Relaxed structures: AlB2N3

In AlB2N3, every Al atom was replaced by Sc or In. Each began in the structure of AlB2N3, and the atoms and the lattice relaxed within its symmetry.

ScB2N3 (R32), unstable to distortion according to a learned potential, relaxed in rVV10:
{"group": "R32", "cell": {"a": 4.61, "c": 21.638}, "sites": [["B", "3a", 0, 0, 0], ["B", "9e", 0, 0.3313, 0.5], ["N", "9d", 0, 0.3064, 0], ["N", "9e", 0, 0.6654, 0.5], ["Sc", "6c", 0, 0, 0.2826]]}

ScB2N3 (R32), held on the lattice of AlB2N3, relaxed in rVV10:
{"group": "R32", "cell": {"a": 4.717, "c": 19.563}, "sites": [["B", "3a", 0, 0, 0], ["B", "9e", 0, 0.3297, 0.5], ["N", "9d", 0, 0.2993, 0], ["N", "9e", 0, 0.6644, 0.5], ["Sc", "6c", 0, 0, 0.282]]}
